Relaxed structures: In6AlGaS8

Biaxial strain was applied to In6AlGaS8 in the (010) plane. Positive strain is tensile. Indices refer to the conventional cell of the ordered crystal (Amm2). The atoms and the rest of the lattice relaxed, so that the only stress is the imposed one.

In6AlGaS8 (Amm2), -2.4% biaxial strain in the (010) plane, relaxed in r2SCAN (VASP):
{"group": "Amm2", "cell": {"a": 10.956, "b": 12.06, "c": 6.138}, "sites": [["Al", "2a", 0, 0, 0.9936], ["Ga", "2b", 0.5, 0, 0.0051], ["In", "2a", 0, 0, 0.4888], ["In", "2b", 0.5, 0, 0.5102], ["In", "8f", 0.25, 0.2034, 0.0019], ["S", "4c", 0.1636, 0, 0.7687], ["S", "4c", 0.3347, 0, 0.2334], ["S", "4d", 0, 0.1495, 0.2144], ["S", "4e", 0.5, 0.1512, 0.7807]]}

In6AlGaS8 (Amm2), -2.4% biaxial strain in the (010) plane, relaxed in PBE (VASP):
{"group": "Amm2", "cell": {"a": 11.066, "b": 12.575, "c": 6.192}, "sites": [["Al", "2a", 0, 0, 0.9971], ["Ga", "2b", 0.5, 0, 0.0019], ["In", "2a", 0, 0, 0.491], ["In", "2b", 0.5, 0, 0.5081], ["In", "8f", 0.2498, 0.1967, 0.0016], ["S", "4c", 0.1628, 0, 0.7717], ["S", "4c", 0.3351, 0, 0.2311], ["S", "4d", 0, 0.1447, 0.2171], ["S", "4e", 0.5, 0.1464, 0.7777]]}

In6AlGaS8 (Amm2), -1.2% biaxial strain in the (010) plane, relaxed in r2SCAN (VASP):
{"group": "Amm2", "cell": {"a": 11.09, "b": 11.869, "c": 6.214}, "sites": [["Al", "2a", 0, 0, 0.9956], ["Ga", "2b", 0.5, 0, 0.0013], ["In", "2a", 0, 0, 0.491], ["In", "2b", 0.5, 0, 0.5072], ["In", "8f", 0.2498, 0.2047, 0.0036], ["S", "4c", 0.1609, 0, 0.7709], ["S", "4c", 0.3375, 0, 0.2302], ["S", "4d", 0, 0.151, 0.2167], ["S", "4e", 0.5, 0.1527, 0.7774]]}

In6AlGaS8 (Amm2), -1.2% biaxial strain in the (010) plane, relaxed in PBE (VASP):
{"group": "Amm2", "cell": {"a": 11.202, "b": 12.353, "c": 6.268}, "sites": [["Al", "2a", 0, 0, 0.9989], ["Ga", "2b", 0.5, 0, 0], ["In", "2a", 0, 0, 0.4927], ["In", "2b", 0.5, 0, 0.5065], ["In", "8f", 0.2498, 0.1983, 0.0016], ["S", "4c", 0.1601, 0, 0.7735], ["S", "4c", 0.3379, 0, 0.2294], ["S", "4d", 0, 0.1464, 0.2191], ["S", "4e", 0.5, 0.1481, 0.7759]]}

In6AlGaS8 (Amm2), +1.2% biaxial strain in the (010) plane, relaxed in r2SCAN (VASP):
{"group": "Amm2", "cell": {"a": 11.36, "b": 11.548, "c": 6.365}, "sites": [["Al", "2a", 0, 0, 0.0018], ["Ga", "2b", 0.5, 0, 0.9947], ["In", "2a", 0, 0, 0.4965], ["In", "2b", 0.5, 0, 0.5016], ["In", "8f", 0.2496, 0.2066, 0.004], ["S", "4c", 0.1556, 0, 0.7768], ["S", "4c", 0.343, 0, 0.2241], ["S", "4d", 0, 0.1536, 0.2227], ["S", "4e", 0.5, 0.1552, 0.7713]]}

In6AlGaS8 (Amm2), +1.2% biaxial strain in the (010) plane, relaxed in PBE (VASP):
{"group": "Amm2", "cell": {"a": 11.475, "b": 11.985, "c": 6.421}, "sites": [["Al", "2a", 0, 0, 0.0039], ["Ga", "2b", 0.5, 0, 0.9948], ["In", "2a", 0, 0, 0.4968], ["In", "2b", 0.5, 0, 0.5022], ["In", "8f", 0.2497, 0.2007, 0.0017], ["S", "4c", 0.1547, 0, 0.7782], ["S", "4c", 0.3434, 0, 0.2245], ["S", "4d", 0, 0.1493, 0.2239], ["S", "4e", 0.5, 0.1509, 0.7711]]}

In6AlGaS8 (Amm2), +2.4% biaxial strain in the (010) plane, relaxed in r2SCAN (VASP):
{"group": "Amm2", "cell": {"a": 11.494, "b": 11.405, "c": 6.44}, "sites": [["Al", "2a", 0, 0, 0.005], ["Ga", "2b", 0.5, 0, 0.9911], ["In", "2a", 0, 0, 0.4993], ["In", "2b", 0.5, 0, 0.4984], ["In", "8f", 0.2494, 0.2074, 0.0045], ["S", "4c", 0.153, 0, 0.7799], ["S", "4c", 0.3456, 0, 0.2205], ["S", "4d", 0, 0.1547, 0.2258], ["S", "4e", 0.5, 0.1563, 0.7678]]}

In6AlGaS8 (Amm2), +2.4% biaxial strain in the (010) plane, relaxed in PBE (VASP):
{"group": "Amm2", "cell": {"a": 11.611, "b": 11.831, "c": 6.497}, "sites": [["Al", "2a", 0, 0, 0.0074], ["Ga", "2b", 0.5, 0, 0.9907], ["In", "2a", 0, 0, 0.4999], ["In", "2b", 0.5, 0, 0.4988], ["In", "8f", 0.2496, 0.2016, 0.0023], ["S", "4c", 0.1521, 0, 0.7816], ["S", "4c", 0.3461, 0, 0.2207], ["S", "4d", 0, 0.1504, 0.2272], ["S", "4e", 0.5, 0.1521, 0.7674]]}

In6AlGaS8 (Amm2), +2.4% biaxial strain in the (010) plane, other dimensions held, relaxed in r2SCAN (VASP):
{"group": "Amm2", "cell": {"a": 11.494, "b": 11.703, "c": 6.44}, "sites": [["Al", "2a", 0, 0, 0.0067], ["Ga", "2b", 0.5, 0, 0.9907], ["In", "2a", 0, 0, 0.4998], ["In", "2b", 0.5, 0, 0.4986], ["In", "8f", 0.2496, 0.2026, 0.003], ["S", "4c", 0.1529, 0, 0.7811], ["S", "4c", 0.3456, 0, 0.2203], ["S", "4d", 0, 0.151, 0.2269], ["S", "4e", 0.5, 0.1525, 0.7678]]}

In6AlGaS8 (Amm2), +2.4% biaxial strain in the (010) plane, other dimensions held, relaxed in PBE (VASP):
{"group": "Amm2", "cell": {"a": 11.611, "b": 12.167, "c": 6.497}, "sites": [["Al", "2a", 0, 0, 0.0085], ["Ga", "2b", 0.5, 0, 0.9895], ["In", "2a", 0, 0, 0.5002], ["In", "2b", 0.5, 0, 0.4985], ["In", "8f", 0.2495, 0.1962, 0.0024], ["S", "4c", 0.152, 0, 0.7824], ["S", "4c", 0.3462, 0, 0.2198], ["S", "4d", 0, 0.1464, 0.2278], ["S", "4e", 0.5, 0.148, 0.7667]]}
